Relaxed structures: CuTiO3

One point defect at a time was put into CuTiO3: Ti vacancy; Ti-on-Cu antisite. The perfect cell has 30 atoms. Its lattice was held, and the atoms relaxed.

A neutral Ti vacancy in CuTiO3 (P-1), 30-atom cell, spin-polarized, relaxed in r2SCAN:
29
Lattice="-2.873 2.3347 -4.6143 4.6779 -2.1777 -4.814 -7.1307 -4.6191 -0.0263" pbc="T T T"
O -2.639 -2.371 -8.375
O -5.007 -3.831 -8.186
O -0.032 -0.329 -8.208
Cu -3.996 -2.602 -7.208
Cu -1.526 -4.215 -6.886
Cu -6.325 -4.116 -6.883
O 1.755 -1.462 -6.168
O -0.514 -2.752 -6.132
O -5.335 -2.843 -5.885
O -3.083 -1.765 -5.818
O -0.683 0.165 -5.677
O -2.987 -4.482 -5.639
Ti -1.287 -1.5 -5.019
Ti 3.127 -1.476 -5.015
Ti -6.417 -1.158 -4.777
Ti -3.77 -3.148 -4.508
Ti -1.54 1.473 -4.427
O -4.666 -4.619 -3.815
O -2.427 -0.06 -3.778
O -2.134 -2.789 -3.61
O -7.14 -2.906 -3.514
O -4.81 -1.663 -3.508
O -0.079 -1.471 -3.499
Cu -6.124 -4.829 -2.605
Cu -3.819 -0.353 -2.546
Cu -1.305 -1.879 -2.219
O -0.354 -0.595 -1.179
O -5.149 -4.076 -1.105
O -2.672 -2.243 -1.082

A neutral Ti vacancy in CuTiO3 (P-1), 30-atom cell, spin-polarized, relaxed in PBEsol (doubtful):
29
Lattice="-2.8847 2.3971 -4.6527 4.633 -2.141 -4.7663 -7.0852 -4.6217 -0.0118" pbc="T T T"
O -2.671 -2.308 -8.402
O -0.071 -0.25 -8.253
O -5.019 -3.741 -8.182
Cu -4.006 -2.517 -7.205
Cu -6.321 -4.081 -6.859
Cu -1.587 -4.109 -6.883
O -0.578 -2.715 -6.086
O 1.738 -1.415 -6.113
O -5.337 -2.784 -5.861
O -3.096 -1.7 -5.786
O -0.699 0.217 -5.668
O -2.985 -4.423 -5.593
Ti -1.319 -1.413 -5.002
Ti 3.081 -1.406 -4.948
Ti -6.372 -1.13 -4.829
Ti -3.768 -3.074 -4.507
Ti -1.576 1.531 -4.42
O -4.676 -4.564 -3.761
O -2.423 -0.014 -3.812
O -2.129 -2.733 -3.608
O -7.128 -2.873 -3.498
O -4.831 -1.619 -3.52
O -0.043 -1.415 -3.477
Cu -3.811 -0.318 -2.553
Cu -6.072 -4.829 -2.54
Cu -1.301 -1.851 -2.217
O -0.308 -0.594 -1.189
O -5.132 -4.096 -1.101
O -2.643 -2.259 -1.076

A neutral Ti-on-Cu antisite in CuTiO3 (P-1), 30-atom cell, spin-polarized, relaxed in r2SCAN:
30
Lattice="-2.873 2.3347 -4.6143 4.6779 -2.1777 -4.814 -7.1307 -4.6191 -0.0263" pbc="T T T"
O -2.576 -2.251 -8.388
O -0.194 -0.409 -8.359
O -4.951 -3.799 -8.257
Ti -4.135 -2.277 -7.38
Cu -1.463 -4.231 -6.852
Cu 0.762 0.385 -6.82
O -5.368 -2.795 -5.858
O -0.505 -2.764 -5.925
O 1.786 -1.589 -5.903
O -3.074 -4.373 -5.802
O -3.093 -1.728 -5.817
O -0.791 0.179 -5.715
Ti -3.735 -5.963 -5.102
Ti -1.388 -1.345 -4.986
Ti -6.392 -1.444 -4.858
Ti 1.081 -2.987 -4.603
Ti -3.894 -3.113 -4.463
Ti -1.602 1.504 -4.416
O -4.577 -4.645 -3.8
O -2.29 -0.09 -3.731
O -7.13 -2.868 -3.583
O 0.035 -1.654 -3.63
O -2.154 -3.158 -3.481
O -4.79 -1.739 -3.522
Cu -6.098 -4.841 -2.659
Cu -3.843 -0.275 -2.609
Cu -1.302 -1.91 -2.079
O -5.089 -4.026 -1.131
O -0.269 -0.513 -1.139
O -2.849 -2.212 -0.95

A neutral Ti-on-Cu antisite in CuTiO3 (P-1), 30-atom cell, spin-polarized, relaxed in PBEsol (doubtful):
30
Lattice="-2.8847 2.3971 -4.6527 4.633 -2.141 -4.7663 -7.0852 -4.6217 -0.0118" pbc="T T T"
O -2.619 -2.141 -8.389
O -0.244 -0.293 -8.359
O -4.963 -3.698 -8.244
Ti -4.161 -2.158 -7.373
Cu -1.505 -4.172 -6.827
Cu 0.725 0.47 -6.839
O -0.527 -2.737 -5.906
O 1.757 -1.564 -5.867
O -5.357 -2.748 -5.849
O -3.093 -1.698 -5.812
O -3.036 -4.354 -5.723
O -0.784 0.22 -5.713
Ti -3.724 -5.932 -5.036
Ti -1.396 -1.289 -4.974
Ti -6.375 -1.384 -4.848
Ti 1.054 -2.951 -4.586
Ti -3.896 -3.065 -4.462
Ti -1.614 1.562 -4.452
O -4.598 -4.585 -3.793
O -2.307 -0.029 -3.763
O -7.116 -2.803 -3.579
O 0.011 -1.6 -3.611
O -4.787 -1.676 -3.511
O -2.168 -3.106 -3.445
Cu -6.055 -4.819 -2.618
Cu -3.814 -0.228 -2.62
Cu -1.327 -1.884 -2.088
O -5.049 -4.059 -1.102
O -0.272 -0.53 -1.147
O -2.813 -2.231 -0.925
